Relaxed structures: LaYGa2O6

In LaYGa2O6 at 15 GPa, every O atom was replaced by S or Se. Each began in the structure of LaYGa2O6, and the atoms and the lattice relaxed at 15 GPa within its symmetry.

LaYGa2S6 (R32), at 15 GPa, relaxed in PBE (VASP):
{"group": "R32", "cell": {"a": 6.647, "c": 14.181}, "sites": [["Ga", "6c", 0, 0, 0.2507], ["La", "3b", 0, 0, 0.5], ["S", "9d", 0, 0.3965, 0], ["S", "9e", 0, 0.5901, 0.5], ["Y", "3a", 0, 0, 0]]}

LaYGa2Se6 (R32), at 15 GPa, relaxed in PBE (VASP):
{"group": "R32", "cell": {"a": 7.147, "c": 13.844}, "sites": [["Ga", "6c", 0, 0, 0.2504], ["La", "3b", 0, 0, 0.5], ["Se", "9d", 0, 0.388, 0], ["Se", "9e", 0, 0.6021, 0.5], ["Y", "3a", 0, 0, 0]]}
